Computed properties of AuHgTeI (Pmma)

This crystal was derived from AgHgTeI (Pmma; itself made from AgHgSI by substitution) by replacing Ag by Au.

How was it computed?
Structure relaxed by PBEsol in the program Quantum ESPRESSO. Also run on that structure: the hybrid r2SCAN0 (VASP) and r2SCAN (VASP). Relaxed separately: the machine-learned potential PET-OMAD-S.

Computing times, on virtual CPUs of a shared server
Method | k-points | One run
PBEsol (Quantum ESPRESSO) | 2×5×3 | 3.8 min on 8 CPUs
r2SCAN (VASP) | 2×5×3 | not given
r2SCAN0 (VASP) | 1×3×2 | not given
PET-OMAD-S | n/a | under 1 s on 1 CPU
One run is the wall time to compute the 16-atom cell from scratch, at fixed geometry with those k-points, plus any analysis of its bands, orbitals and charges, which differs between methods.

Spin-orbit coupling is left out of the properties listed below, though the crystal holds Hg, I and Te. The formation energy's elemental references include the I2 molecule.

What does the calculation predict?
Method | Band gap (eV) | Formation energy (eV/atom) | Volume per atom (Å³)
PBEsol | 0.19 | −0.132 | 32.28
r2SCAN0 | 1.84 | n/a | n/a
PET-OMAD-S | n/a | −0.120 | 32.23
r2SCAN | 0.44 | n/a | n/a

The PBEsol gap is so narrow that the bands may be crossed or inverted.

What is known of its stability?
At 0 K, PET-OMAD-S finds a vibration that is very soft or unstable.

Where are the atoms?
Orthorhombic, Pmma (No. 51), with a = 9.688 Å, b = 4.774 Å, c = 11.167 Å
Au 4i (0.099, 0, 0.1770)
Te 4j (0.028, 1/2, 0.2577)
I 2e (1/4, 0, 0.5374), 2e (3/4, 0, 0.0344)
Hg 2f (3/4, 1/2, 0.2376), 2d (0, 1/2, 1/2)

Hg has 4 I at 3.29 to 3.47 and 2 Te at 2.70 to 2.72 Å.